Relaxed structures: Ag2SnSe3

In Ag2SnSe3, every Sn atom was replaced by Ti or Hf. Each began in the structure of Ag2SnSe3, and the atoms and the lattice relaxed within its symmetry.

Ag2SnSe3 (Imm2), relaxed in LDA (VASP):
{"group": "Imm2", "cell": {"a": 4.238, "b": 12.472, "c": 5.927}, "sites": [["Ag", "4d", 0, 0.334, 0.9981], ["Se", "2b", 0, 0.5, 0.2617], ["Se", "4d", 0, 0.1703, 0.2609], ["Sn", "2a", 0, 0, 0.0307]]}

Ag2SnSe3 (Imm2), relaxed in MS-B86bl (VASP):
{"group": "Imm2", "cell": {"a": 4.296, "b": 12.798, "c": 6.156}, "sites": [["Ag", "4d", 0, 0.3341, 0.9986], ["Se", "2b", 0, 0.5, 0.27], ["Se", "4d", 0, 0.1678, 0.2548], ["Sn", "2a", 0, 0, 0.0337]]}

Ag2SnSe3 (Imm2), relaxed in rev-vdW-DF2 (CP2K):
{"group": "Imm2", "cell": {"a": 4.357, "b": 12.834, "c": 6.182}, "sites": [["Ag", "4d", 0, 0.334, 0.0023], ["Se", "2b", 0, 0.5, 0.7323], ["Se", "4d", 0, 0.1687, 0.7422], ["Sn", "2a", 0, 0, 0.9684]]}

Ag2TiSe3 (Imm2), relaxed in PBEsol (our DFT code):
{"group": "Imm2", "cell": {"a": 4.179, "b": 12.061, "c": 5.937}, "sites": [["Ag", "4d", 0, 0.3365, 0.9967], ["Se", "2b", 0, 0.5, 0.7057], ["Se", "4d", 0, 0.1577, 0.7532], ["Ti", "2a", 0, 0, 0.984]]}

Ag2TiSe3 (Imm2), relaxed in MS-B86bl (VASP):
{"group": "Imm2", "cell": {"a": 4.227, "b": 12.277, "c": 6.068}, "sites": [["Ag", "4d", 0, 0.3364, 0.9974], ["Se", "2b", 0, 0.5, 0.7037], ["Se", "4d", 0, 0.1572, 0.7552], ["Ti", "2a", 0, 0, 0.9807]]}

Ag2HfSe3 (Imm2), relaxed in PBEsol (our DFT code):
{"group": "Imm2", "cell": {"a": 4.317, "b": 12.183, "c": 6.016}, "sites": [["Ag", "4d", 0, 0.3351, 0.0056], ["Hf", "2a", 0, 0, 0.9808], ["Se", "2b", 0, 0.5, 0.7158], ["Se", "4d", 0, 0.1644, 0.7408]]}

Ag2HfSe3 (Imm2), relaxed in LDA (VASP):
{"group": "Imm2", "cell": {"a": 4.277, "b": 12.049, "c": 5.936}, "sites": [["Ag", "4d", 0, 0.3346, 0.0051], ["Hf", "2a", 0, 0, 0.9821], ["Se", "2b", 0, 0.5, 0.7186], ["Se", "4d", 0, 0.1648, 0.7393]]}

Ag2HfSe3 (Imm2), relaxed in MS-B86bl (VASP):
{"group": "Imm2", "cell": {"a": 4.343, "b": 12.442, "c": 6.149}, "sites": [["Ag", "4d", 0, 0.3318, 0.9965], ["Hf", "2a", 0, 0, 0.0196], ["Se", "2b", 0, 0.5, 0.2868], ["Se", "4d", 0, 0.1611, 0.2556]]}

Ag2HfSe3 (Imm2), relaxed in rev-vdW-DF2 (CP2K):
{"group": "Imm2", "cell": {"a": 4.365, "b": 12.357, "c": 6.192}, "sites": [["Ag", "4d", 0, 0.3352, 0.0048], ["Hf", "2a", 0, 0, 0.9806], ["Se", "2b", 0, 0.5, 0.7091], ["Se", "4d", 0, 0.162, 0.7452]]}

Ag2TiSe3 (Imm2), held on the lattice of Ag2SnSe3, relaxed in r2SCAN (our DFT code):
{"group": "Imm2", "cell": {"a": 4.247, "b": 12.729, "c": 6.184}, "sites": [["Ag", "4d", 0, 0.3334, 0.008], ["Se", "2b", 0, 0.5, 0.2979], ["Se", "4d", 0, 0.1526, 0.2386], ["Ti", "2a", 0, 0, 0.0191]]}

Ag2TiSe3 (Imm2), held on the lattice of Ag2SnSe3, relaxed in PBEsol (our DFT code):
{"group": "Imm2", "cell": {"a": 4.268, "b": 12.588, "c": 6.016}, "sites": [["Ag", "4d", 0, 0.3346, 0.0059], ["Se", "2b", 0, 0.5, 0.2958], ["Se", "4d", 0, 0.1547, 0.2427], ["Ti", "2a", 0, 0, 0.0175]]}

Ag2TiSe3 (Imm2), held on the lattice of Ag2SnSe3, relaxed in MS-B86bl (VASP):
{"group": "Imm2", "cell": {"a": 4.297, "b": 12.799, "c": 6.154}, "sites": [["Ag", "4d", 0, 0.334, 0.9957], ["Se", "2b", 0, 0.5, 0.7008], ["Se", "4d", 0, 0.1539, 0.7591], ["Ti", "2a", 0, 0, 0.9791]]}
